Relaxed structures: GeSb2Te4

The amount of Br in a sheet of GeSb2Te4 was varied, by putting it in place of one Te atom (3-fold site) in cells of 28 and 7 atoms. In each cell the atoms and the in-plane lattice relaxed.

A sheet of GeSb2Te4, relaxed in MS2 (GPAW):
7
Lattice="-4.2029 0 0 2.1014 -3.6398 0 0 0 23.5578" pbc="T T F"
Te 0 0 6.428
Sb 0 -2.427 8.123
Te -2.101 -1.213 10.111
Ge 0 0 11.779
Te 0 -2.427 13.447
Sb -2.101 -1.213 15.435
Te 0 0 17.13

Br substituting for Te (3-fold site) in a sheet of GeSb2Te4, 6.25% Br, relaxed in PBEsol (GPAW):
28
Lattice="-8.4655 0 0 4.2327 -7.3313 0 0 0 23.5578" pbc="T T F"
Te 0 -7.28 6.47
Te -2.072 -3.691 6.47
Te 2.072 -3.691 6.47
Br 0 0 6.521
Sb -4.233 -2.444 8.07
Sb -2.058 -6.076 8.21
Sb 2.058 -6.076 8.21
Sb 0 -2.511 8.21
Te 0 -4.888 10.041
Te -4.233 -4.866 10.11
Te -6.33 -1.233 10.11
Te -2.135 -1.233 10.11
Ge 0 0 11.692
Ge -6.3 -3.638 11.837
Ge -2.165 -3.638 11.837
Ge -4.233 -0.056 11.837
Te -2.122 -6.112 13.4
Te 2.122 -6.112 13.4
Te 0 -2.438 13.4
Te -4.233 -2.444 13.454
Sb -4.233 -4.907 15.423
Sb 0 -4.888 15.366
Sb -6.366 -1.212 15.423
Sb -2.099 -1.212 15.423
Te -6.348 -3.665 17.064
Te -2.118 -3.665 17.064
Te -4.233 -0.001 17.064
Te 0 0 17.123

Br substituting for Te (3-fold site) in a sheet of GeSb2Te4, 25% Br, relaxed in PBEsol (GPAW):
7
Lattice="-4.3486 0 0 2.1743 -3.766 0 0 0 23.5578" pbc="T T F"
Br 0 0 6.828
Sb 0 -2.511 8.441
Te -2.174 -1.255 10.088
Ge 0 0 11.823
Te 0 -2.511 13.259
Sb -2.174 -1.255 15.219
Te 0 0 16.794
